TaWMo2N2 (P4mm)

TaWMo2N2 was built from TiWMo2N2 (P4mm; itself made from TaMoN by substitution) by replacing Ti by Ta.

The geometry is from PBEsol (420 eV cutoff) under symmetry constraints. Values from the machine-learned potential PET-MAD-S 1.6 follow a separate relaxation.

Computing times, on virtual CPUs of a shared Intel Xeon (Granite Rapids) server
Method | k-points | One run
PBEsol | 12×12×5 | 52 s on 1 CPU
r2SCAN | 12×12×5 | 40 s on 1 CPU
PET-MAD-S 1.6 | n/a | under 1 s on 1 CPU
One run is the wall time to compute the 6-atom cell from scratch, at fixed geometry with those k-points, plus any analysis of its bands, orbitals and charges, which differs between methods.

The plasma energy is the unscreened one, from the bands' slopes on the Fermi surface, which was sampled on a fine grid of its own, and not on the k-mesh. It is not the plasmon's energy, which is shifted by transitions between bands. Among metals that have been measured, Drude fits to optical data mostly come within 10% of such values for simple and noble metals. They are up to about 40% lower for transition metals and their compounds, and lower still for strongly correlated ones. The mean over directions is a root mean square, and can be far from the value in any one direction: here the values in the basal plane and along c differ by a factor of up to 1.7. Spin-orbit coupling can matter with Ta and W: in tests on metals with 5d elements, it lowered the plasma energy by 5% typically and 17% at most. The product ρλ of resistivity and mean free path follows from the Fermi surface alone, which was sampled on a fine grid of its own, and not on the k-mesh. It assumes one mean free path λ for all electrons, and gives neither ρ nor λ by itself. The smaller it is, the less resistivity a thin film's or wire's surfaces add. As a guide to real films it is rough: among metals that have been measured, fits to resistivity against thickness match it for some, and are larger for most, at times tenfold. The mean over directions is a harmonic one, and can be far from the value in any one direction: here the values in the basal plane and along c differ by a factor of up to 2.3. Spin-orbit coupling can matter with Ta and W: in tests on W and Pt, it raised ρλ by 10 to 25%.

data_TaWMo2N2
_symmetry_space_group_name_H-M 'P4mm'
_symmetry_Int_Tables_number 99
_cell_length_a 3.044
_cell_length_b 3.044
_cell_length_c 7.731
_cell_angle_alpha 90
_cell_angle_beta 90
_cell_angle_gamma 90
loop_
_atom_site_label
_atom_site_fract_x
_atom_site_fract_y
_atom_site_fract_z
N1 0 0 0.3754
N2 0.5 0.5 0.6203
Ta1 0 0 0.6634
Mo1 0.5 0.5 0.9002
Mo2 0 0 0.1051
W1 0.5 0.5 0.3355

Formation energy (eV/atom): PBEsol gives −0.569, PET-MAD-S 1.6 gives −0.525
Volume per atom (Å³): PBEsol gives 11.94, PET-MAD-S 1.6 gives 12.17
Drude plasma energy (mean over directions), in eV: PBEsol gives 4.99
Resistivity times mean free path, ρλ (mean over directions), in 10⁻¹⁶ Ω m²: PBEsol gives 12.1

It has no band gap in PBEsol, and the states at the Fermi level are mainly Mo d and W d.

At 0 K, PBEsol finds an imaginary vibration in a supercell of 108 atoms, which may only come from too few k-points.